Relaxed structures: MgAg2GeSe4

The Mg and Ag atoms of MgAg2GeSe4 were arranged in different patterns on the sites that they share. All patterns used one cell of 16 atoms with 6 of these sites, and the atoms and the lattice relaxed.

MgAg2GeSe4 (C2), relaxed in HSE06 (VASP):
{"group": "C2", "cell": {"a": 8.537, "b": 11.415, "c": 6.035, "beta": 134.98}, "sites": [["Ag", "2a", 0, 0.9998, 0], ["Ag", "2b", 0, 0.7497, 0.5], ["Ge", "2b", 0, 0.2501, 0.5], ["Mg", "2a", 0, 0.5002, 0], ["Se", "4c", 0.2218, 0.3696, 0.9544], ["Se", "4c", 0.2322, 0.1305, 0.5103]]}

MgAg2GeSe4 (Fmm2), relaxed in HSE06 (VASP):
{"group": "Fmm2", "cell": {"a": 8.239, "b": 8.243, "c": 12.271}, "sites": [["Ag", "8b", 0.25, 0.25, 0.0001], ["Ge", "4a", 0, 0, 0.2499], ["Mg", "4a", 0, 0, 0.7501], ["Se", "8c", 0, 0.2324, 0.3645], ["Se", "8d", 0.2327, 0, 0.1355]]}

MgAg2GeSe4 (Ama2), relaxed in r2SCAN (VASP):
{"group": "Ama2", "cell": {"a": 8.551, "b": 8.497, "c": 11.38}, "sites": [["Ag", "4a", 0, 0, 0.0008], ["Ag", "4b", 0.25, 0.2466, 0.7512], ["Ge", "4b", 0.25, 0.2332, 0.2502], ["Mg", "4a", 0, 0, 0.4992], ["Se", "4b", 0.25, 0.0128, 0.1289], ["Se", "4b", 0.25, 0.4721, 0.1299], ["Se", "8c", 0.0219, 0.2474, 0.37]]}

MgAg2GeSe4 (Ama2), relaxed in PBEsol (GPAW):
{"group": "Ama2", "cell": {"a": 8.445, "b": 8.369, "c": 11.457}, "sites": [["Ag", "4a", 0, 0, 0.002], ["Ag", "4b", 0.25, 0.2505, 0.7512], ["Ge", "4b", 0.25, 0.2352, 0.2502], ["Mg", "4a", 0, 0, 0.4987], ["Se", "4b", 0.25, 0.0108, 0.1272], ["Se", "4b", 0.25, 0.4786, 0.1314], ["Se", "8c", 0.0174, 0.251, 0.3696]]}

MgAg2GeSe4 (Ama2), relaxed in HSE06 (VASP):
{"group": "Ama2", "cell": {"a": 8.561, "b": 8.52, "c": 11.429}, "sites": [["Ag", "4a", 0, 0, 0.001], ["Ag", "4b", 0.25, 0.248, 0.7514], ["Ge", "4b", 0.25, 0.2339, 0.25], ["Mg", "4a", 0, 0, 0.4985], ["Se", "4b", 0.25, 0.0149, 0.1296], ["Se", "4b", 0.25, 0.4709, 0.1301], ["Se", "8c", 0.0235, 0.247, 0.3697]]}

MgAg2GeSe4 (P1), relaxed in PBEsol (GPAW):
16
Lattice="-2.9314 2.9257 -5.8241 2.9515 -2.9626 -5.8532 -5.885 -5.8904 -0.0085" pbc="T T T"
Ag -2.853 0.025 -8.748
Se -4.536 -4.355 -7.399
Se -1.377 -1.625 -7.346
Ag -0.119 -5.908 -5.863
Ag -2.993 -2.997 -5.8
Mg -0.029 -0.035 -5.849
Ag -2.965 2.851 -5.85
Se -4.284 -7.274 -4.406
Se -1.521 -4.474 -4.296
Se -4.293 -1.302 -4.316
Se -1.514 1.389 -4.268
Ge -2.95 -5.841 -3.026
Mg -5.789 -2.897 -2.904
Ge -2.885 -0.043 -2.829
Se -4.332 -4.571 -1.542
Se -1.566 -1.473 -1.506

MgAg2GeSe4 (P1), relaxed in HSE06 (VASP):
16
Lattice="-2.9597 2.9474 -5.9167 2.9691 -2.977 -5.9371 -5.9357 -5.9313 -0.0103" pbc="T T T"
Mg -2.912 -5.913 -8.88
Ge 0.061 -3.019 -8.798
Se -4.629 -4.377 -7.544
Se -1.33 -1.61 -7.474
Ag -8.883 -2.977 -5.927
Ag -3.006 -2.993 -5.922
Mg -0.018 -0.022 -5.931
Se -4.369 -7.293 -4.432
Se -1.606 -4.6 -4.385
Se -4.315 -1.335 -4.288
Se -1.539 1.361 -4.319
Ge -3.02 -5.898 -3.074
Ag -0.019 -2.995 -2.995
Se -4.337 -4.567 -1.617
Se -1.558 -1.397 -1.542
Ag -2.981 -2.973 -0.015
